Cubic Y4MgZnS8 from first principles

This crystal was built from Y2ZnS4 (Fd-3m) by replacing 50% of the Zn by Mg in an ordered pattern.

Method
The geometry is from PBEsol (Quantum ESPRESSO, 45 Ry cutoff) under symmetry constraints. Single-point runs followed with the hybrid HSE06 (VASP). Values from the machine-learned potential PET-OMat-S+D3(BJ) follow a separate relaxation.

Computing times, on virtual CPUs of a shared Intel Xeon server
Method | k-points | One run
PBEsol (Quantum ESPRESSO) | 4×4×4 | 3.9 min on 2 CPUs
r2SCAN (VASP) | 4×4×4 | not given
HSE06 (VASP) | 2×2×2 | not given
PET-OMat-S+D3(BJ) | n/a | under 1 s on 1 CPU
One run is the wall time to compute the 14-atom cell from scratch, at fixed geometry with those k-points, plus any analysis of its bands, orbitals and charges, which differs between methods.

The formation energy's elemental references include the S8 molecule.

Structure
The crystal is cubic (F-43m). Its primitive cell in fractional coordinates:
a, b, c = 7.746, 7.746, 7.746 Å; α, β, γ = 60°, 60°, 60°
S 0.8609 0.3797 0.3797
S 0.3797 0.8609 0.3797
S 0.3797 0.3797 0.8609
S 0.3797 0.3797 0.3797
S 0.3782 0.8739 0.8739
S 0.8739 0.3782 0.8739
S 0.8739 0.8739 0.3782
S 0.8739 0.8739 0.8739
Mg 0.25 0.25 0.25
Zn 0 0 0
Y 0.1245 0.6252 0.6252
Y 0.6252 0.1245 0.6252
Y 0.6252 0.6252 0.1245
Y 0.6252 0.6252 0.6252

Stability
At 0 K, PBEsol finds no imaginary vibration at the zone centre.

Properties
Band gap (eV): PBEsol gives 1.04, HSE06 gives 2.14
Formation energy (eV/atom): PBEsol gives −1.825, PET-OMat-S+D3(BJ) gives −1.914
Volume per atom (Å³): PBEsol gives 23.48, PET-OMat-S+D3(BJ) gives 23.57
Bulk modulus (GPa): PBEsol gives 69, PET-OMat-S+D3(BJ) gives 68
Harmonic-mean electron mass (m_e): PBEsol gives 0.305
Harmonic-mean hole mass (m_e): PBEsol gives 0.55

In PBEsol the gap is direct; the valence edge is mainly S p; the conduction edge is mainly Y d and Zn s.